Crystal record: Zn2Al5 (C2/m)

The starting structure is that of Al (Fm-3m), with 2/7 of the Al replaced by Zn in one ordered arrangement.

We optimised the atoms and lattice with plane-wave PBE in VASP, keeping the symmetry. For comparison we relaxed it with the machine-learned potential SevenNet-0.

Computing times, on virtual CPUs of a shared server
Method | k-points | One run
PBE (VASP) | 13×13×4 | 5.2 min on 2 CPUs
SevenNet-0 | n/a | under 1 s on 1 CPU
One run is the wall time to compute the 7-atom cell from scratch, at fixed geometry with those k-points, plus any analysis of its bands, orbitals and charges, which differs between methods.

The density of states is a broadened average over interpolated bands, and can be 20% or more from the value at the Fermi level itself.

The crystal is monoclinic, C2/m (No. 12), with a = 9.447 Å, b = 2.883 Å, c = 8.372 Å, β = 95.8°. Its sites are Al 4i (0.143, 0, 0.073), 4i (0.428, 0, 0.215), 2c (0, 0, 1/2); Zn 4i (0.285, 0, 0.641).

At 0 K, SevenNet-0 finds no imaginary vibration in a supercell of 56 atoms.

Property | Method and value
Formation energy (eV/atom) | PBE gives 0.017, SevenNet-0 gives 0.008
Volume per atom (Å³) | PBE gives 16.21, SevenNet-0 gives 16.21
Bulk modulus (GPa) | SevenNet-0 gives 68
Density of states at E_F (states/eV per atom) | PBE gives 0.38

It has no band gap in PBE.